Relaxed structures: AgCu2Al

One point defect at a time was put into AgCu2Al: Cu vacancy (8-fold site); Ag-on-Cu antisite (8-fold site); Cu vacancy (9-fold site). The perfect cell has 32 atoms. Its lattice was held, and the atoms relaxed.

AgCu2Al (P4mm), relaxed in r2SCAN+SOC:
{"group": "P4mm", "cell": {"a": 3.018, "c": 5.992}, "sites": [["Ag", "1a", 0, 0, 0.4901], ["Al", "1b", 0.5, 0.5, 0.7753], ["Cu", "1a", 0, 0, 0.0016], ["Cu", "1b", 0.5, 0.5, 0.2151]]}

A neutral Cu vacancy (8-fold site) in AgCu2Al (P4mm), 32-atom cell, relaxed in r2SCAN:
{"group": "I4mm", "cell": {"a": 8.539, "c": 11.983}, "sites": [["Ag", "2a", 0, 0, 0.2468], ["Ag", "2a", 0, 0, 0.7498], ["Ag", "4b", 0, 0.5, 0.2437], ["Ag", "8c", 0.2498, 0.2498, 0.2439], ["Al", "8d", 0, 0.2441, 0.3915], ["Al", "8d", 0, 0.2522, 0.8868], ["Cu", "2a", 0, 0, 0.998], ["Cu", "4b", 0, 0.5, 0.0039], ["Cu", "8c", 0.2489, 0.2489, 0.0005], ["Cu", "8d", 0, 0.237, 0.6046], ["Cu", "8d", 0, 0.2471, 0.107]]}

A neutral Cu vacancy (8-fold site) in AgCu2Al (P4mm), 32-atom cell, relaxed in PBEsol:
{"group": "I4mm", "cell": {"a": 8.539, "c": 11.816}, "sites": [["Ag", "2a", 0, 0, 0.2458], ["Ag", "2a", 0, 0, 0.7511], ["Ag", "4b", 0, 0.5, 0.2434], ["Ag", "8c", 0.2497, 0.2497, 0.2441], ["Al", "8d", 0, 0.2433, 0.3905], ["Al", "8d", 0, 0.2528, 0.8858], ["Cu", "2a", 0, 0, 0.9982], ["Cu", "4b", 0, 0.5, 0.0046], ["Cu", "8c", 0.2489, 0.2489, 0.0009], ["Cu", "8d", 0, 0.2355, 0.6052], ["Cu", "8d", 0, 0.2472, 0.1077]]}

A neutral Cu vacancy (8-fold site) in AgCu2Al (P4mm), 32-atom cell, relaxed in r2SCAN+SOC:
{"group": "I4mm", "cell": {"a": 8.537, "c": 11.984}, "sites": [["Ag", "2a", 0, 0, 0.2468], ["Ag", "2a", 0, 0, 0.7498], ["Ag", "4b", 0, 0.5, 0.2437], ["Ag", "8c", 0.2498, 0.2498, 0.2439], ["Al", "8d", 0, 0.2441, 0.3914], ["Al", "8d", 0, 0.2522, 0.8868], ["Cu", "2a", 0, 0, 0.998], ["Cu", "4b", 0, 0.5, 0.0039], ["Cu", "8c", 0.2489, 0.2489, 0.0005], ["Cu", "8d", 0, 0.237, 0.6046], ["Cu", "8d", 0, 0.2471, 0.1071]]}

A neutral Ag-on-Cu antisite (8-fold site) in AgCu2Al (P4mm), 32-atom cell, relaxed in r2SCAN:
{"group": "I4mm", "cell": {"a": 8.539, "c": 11.983}, "sites": [["Ag", "2a", 0, 0, 0.2427], ["Ag", "2a", 0, 0, 0.5035], ["Ag", "2a", 0, 0, 0.7444], ["Ag", "4b", 0, 0.5, 0.2482], ["Ag", "8c", 0.2493, 0.2493, 0.7449], ["Al", "8d", 0, 0.2476, 0.8884], ["Al", "8d", 0, 0.2552, 0.3839], ["Cu", "2a", 0, 0, 0.004], ["Cu", "4b", 0, 0.5, 0.4968], ["Cu", "8c", 0.2492, 0.2492, 0.5007], ["Cu", "8d", 0, 0.2533, 0.1077], ["Cu", "8d", 0, 0.2632, 0.6103]]}

A neutral Ag-on-Cu antisite (8-fold site) in AgCu2Al (P4mm), 32-atom cell, relaxed in PBEsol:
{"group": "I4mm", "cell": {"a": 8.539, "c": 11.816}, "sites": [["Ag", "2a", 0, 0, 0.243], ["Ag", "2a", 0, 0, 0.5022], ["Ag", "2a", 0, 0, 0.7446], ["Ag", "4b", 0, 0.5, 0.2479], ["Ag", "8c", 0.2494, 0.2494, 0.7451], ["Al", "8d", 0, 0.2478, 0.8875], ["Al", "8d", 0, 0.2554, 0.383], ["Cu", "2a", 0, 0, 0.004], ["Cu", "4b", 0, 0.5, 0.4976], ["Cu", "8c", 0.2491, 0.2491, 0.501], ["Cu", "8d", 0, 0.253, 0.1083], ["Cu", "8d", 0, 0.2618, 0.6109]]}

A neutral Ag-on-Cu antisite (8-fold site) in AgCu2Al (P4mm), 32-atom cell, relaxed in r2SCAN+SOC:
{"group": "I4mm", "cell": {"a": 8.537, "c": 11.984}, "sites": [["Ag", "2a", 0, 0, 0.2426], ["Ag", "2a", 0, 0, 0.5035], ["Ag", "2a", 0, 0, 0.7444], ["Ag", "4b", 0, 0.5, 0.2482], ["Ag", "8c", 0.2493, 0.2493, 0.7449], ["Al", "8d", 0, 0.2476, 0.8884], ["Al", "8d", 0, 0.2552, 0.3839], ["Cu", "2a", 0, 0, 0.004], ["Cu", "4b", 0, 0.5, 0.4968], ["Cu", "8c", 0.2492, 0.2492, 0.5007], ["Cu", "8d", 0, 0.2534, 0.1077], ["Cu", "8d", 0, 0.2632, 0.6104]]}

A neutral Cu vacancy (9-fold site) in AgCu2Al (P4mm), 32-atom cell, relaxed in r2SCAN:
{"group": "I4mm", "cell": {"a": 8.539, "c": 11.983}, "sites": [["Ag", "8d", 0, 0.2451, 0.4917], ["Ag", "8d", 0, 0.2566, 0.9949], ["Al", "2a", 0, 0, 0.1282], ["Al", "2a", 0, 0, 0.6383], ["Al", "4b", 0, 0.5, 0.1407], ["Al", "8c", 0.2486, 0.2486, 0.1383], ["Cu", "2a", 0, 0, 0.8618], ["Cu", "4b", 0, 0.5, 0.3536], ["Cu", "8c", 0.2457, 0.2457, 0.8575], ["Cu", "8d", 0, 0.234, 0.2559], ["Cu", "8d", 0, 0.2479, 0.75]]}

A neutral Cu vacancy (9-fold site) in AgCu2Al (P4mm), 32-atom cell, relaxed in PBEsol:
{"group": "I4mm", "cell": {"a": 8.539, "c": 11.816}, "sites": [["Ag", "8d", 0, 0.2452, 0.4919], ["Ag", "8d", 0, 0.2576, 0.9949], ["Al", "2a", 0, 0, 0.1253], ["Al", "2a", 0, 0, 0.6367], ["Al", "4b", 0, 0.5, 0.1402], ["Al", "8c", 0.2484, 0.2484, 0.1373], ["Cu", "2a", 0, 0, 0.8637], ["Cu", "4b", 0, 0.5, 0.3533], ["Cu", "8c", 0.2458, 0.2458, 0.8582], ["Cu", "8d", 0, 0.2311, 0.2569], ["Cu", "8d", 0, 0.2467, 0.7502]]}

A neutral Cu vacancy (9-fold site) in AgCu2Al (P4mm), 32-atom cell, relaxed in r2SCAN+SOC:
{"group": "I4mm", "cell": {"a": 8.537, "c": 11.984}, "sites": [["Ag", "8d", 0, 0.2451, 0.4917], ["Ag", "8d", 0, 0.2567, 0.9949], ["Al", "2a", 0, 0, 0.128], ["Al", "2a", 0, 0, 0.6382], ["Al", "4b", 0, 0.5, 0.1407], ["Al", "8c", 0.2485, 0.2485, 0.1383], ["Cu", "2a", 0, 0, 0.862], ["Cu", "4b", 0, 0.5, 0.3535], ["Cu", "8c", 0.2456, 0.2456, 0.8576], ["Cu", "8d", 0, 0.2338, 0.2559], ["Cu", "8d", 0, 0.2478, 0.75]]}
